Ga3Al2P4Sb (R3m)

The starting structure is that of GaP (F-43m), with 1/5 of the P replaced by Sb and 2/5 of the Ga replaced by Al in one ordered arrangement.

We optimised the atoms and lattice with plane-wave HSE06 in our DFT code, keeping the symmetry. We then ran r2SCAN+SOC (our DFT code) on the result. For comparison we relaxed it with r2SCAN (our DFT code).

Computing times, on virtual CPUs of a shared AMD EPYC server
Method | k-points | One run
HSE06 (our DFT code) | 7×7×7 | 72 s on 8 CPUs
HSE06 (VASP) | 4×4×4 | not given
r2SCAN (our DFT code) | 7×7×7 | 1.8 min on 1 CPU
SCAN+rVV10 (VASP) | 7×7×7 | not given
r2SCAN+SOC (our DFT code) | 7×7×7 | 1.8 min on 2 CPUs
HISS (our DFT code) | 4×4×4 | 72 s on 2 CPUs
One run is the wall time to compute the 10-atom cell from scratch, at fixed geometry with those k-points, plus any analysis of its bands, orbitals and charges, which differs between methods. Semilocal runs correct the energies, forces and stresses of HSE06 (VASP) and HISS (our DFT code) for a coarse k-mesh, and a single run's time leaves them out.

The formation energy's elemental references include orthorhombic P.

The crystal is trigonal (R3m). Its primitive cell in POSCAR format:
Ga3Al2P4Sb
1.0
1.9804 3.4301 0
-1.9804 3.4301 0
0 -2.2867 16.1932
Al P Ga Sb
2 4 3 1
Direct
0 0 0.9999
0.6023 0.6023 0.8069
0.0487 0.0487 0.1462
0.4464 0.4464 0.3393
0.2537 0.2537 0.7612
0.6512 0.6512 0.9537
0.3976 0.3976 0.1928
0.7952 0.7952 0.3856
0.2052 0.2052 0.6157
0.8495 0.8495 0.5486

Al has 4 P at 2.37 to 2.41 Å.

Property | Method and value
Band gap (eV) | HSE06 gives 0.65, r2SCAN gives 0.37, r2SCAN+SOC gives 0.15
Formation energy (eV/atom) | HSE06 gives −0.494, r2SCAN gives −0.499
Volume per atom (Å³) | HSE06 gives 22.00, r2SCAN gives 21.94
Harmonic-mean hole mass (m_e) | r2SCAN gives 0.22

In HSE06 the gap is indirect; the valence edge is mainly Sb p; the conduction edge is mainly P s, Ga p and Al p. PBEsol in our DFT code disagrees on the formation energy, giving −0.367 eV/atom.

At 0 K, PBEsol in our DFT code finds no imaginary vibration at the zone centre.